Relaxed structures: Pt2S2SeTe

Films of Pt2S2SeTe with (010) faces were cut to different thicknesses. Each has the bulk's composition, and bare surfaces. Indices refer to the conventional cell of the ordered crystal (Cm). The in-plane lattice was held at the bulk's, and all atoms relaxed.

Pt2S2SeTe (Cm), relaxed in LDA (GPAW):
{"group": "Cm", "cell": {"a": 11.408, "b": 3.719, "c": 6.439, "beta": 123.62}, "sites": [["Pt", "2a", 0.4965, 0.5, 0.0084], ["Pt", "2a", 0.4994, 0, 0.4884], ["S", "2a", 0.1193, 0, 0.4491], ["S", "2a", 0.3684, 0, 0.0361], ["Se", "2a", 0.3711, 0.5, 0.5424], ["Te", "2a", 0.1452, 0.5, 0.9757]]}

The (010) surface of Pt2S2SeTe (Cm), 3.8 Å film, relaxed in LDA (GPAW):
12
Lattice="9.5001 0.0011 0 -0.0835 6.439 0 0 0 14.875" pbc="T T F"
Te 1.168 1.664 5.957
S 6.347 1.641 6.598
Se 3.094 4.787 6.645
S 3.359 1.582 7.044
Pt 4.752 6.383 7.093
Pt 4.78 3.264 7.195
Pt 0.072 0.044 7.68
Pt 0.044 3.162 7.782
S 8.067 4.802 7.831
Se 7.886 1.568 8.23
S 1.555 4.86 8.277
Te 5.876 4.884 8.918

The (010) surface of Pt2S2SeTe (Cm), 5.6 Å film, relaxed in LDA (GPAW):
18
Lattice="9.5001 0.0011 0 -0.0835 6.439 0 0 0 16.75" pbc="T T F"
Te 1.363 1.264 6.545
Se 3.42 5.136 6.643
S 5.951 1.223 6.74
Pt 4.672 3.088 6.7
S 8.154 5.259 6.687
Pt -0.037 3.374 6.788
Pt 4.739 0.029 8.375
S 3.263 1.979 8.375
Se 8.003 2.009 8.375
S 1.329 4.449 8.375
Te 6.214 4.412 8.375
Pt 9.404 6.392 8.375
S 5.951 1.223 10.01
Pt -0.037 3.374 9.962
Pt 4.672 3.088 10.05
Se 3.42 5.136 10.107
S 8.154 5.259 10.063
Te 1.363 1.264 10.205

The (010) surface of Pt2S2SeTe (Cm), 7.5 Å film, relaxed in LDA (GPAW):
24
Lattice="9.5001 0.0011 0 -0.0835 6.439 0 0 0 18.625" pbc="T T F"
S 5.443 1.117 6.406
S 8.832 5.532 6.412
Te 1.201 1.086 6.487
Se 3.357 5.233 6.538
Pt 4.364 3.069 6.695
Pt 0.15 3.408 6.852
Te 6.074 4.372 8.118
Pt 4.665 0.039 8.332
Se 8.269 2.027 8.408
S 3.358 2.019 8.525
Pt 0.021 6.365 8.563
S 1.265 4.372 8.694
S 6.057 1.153 9.931
Pt 4.813 3.146 10.062
S 8.066 5.239 10.1
Se 3.477 5.246 10.217
Pt 9.373 3.259 10.293
Te 1.366 1.152 10.507
Pt 4.942 0.189 11.773
Pt 9.072 6.289 11.93
Se 8.149 2.014 12.087
Te 5.909 4.306 12.138
S 4.124 2.312 12.213
S 0.652 4.336 12.219
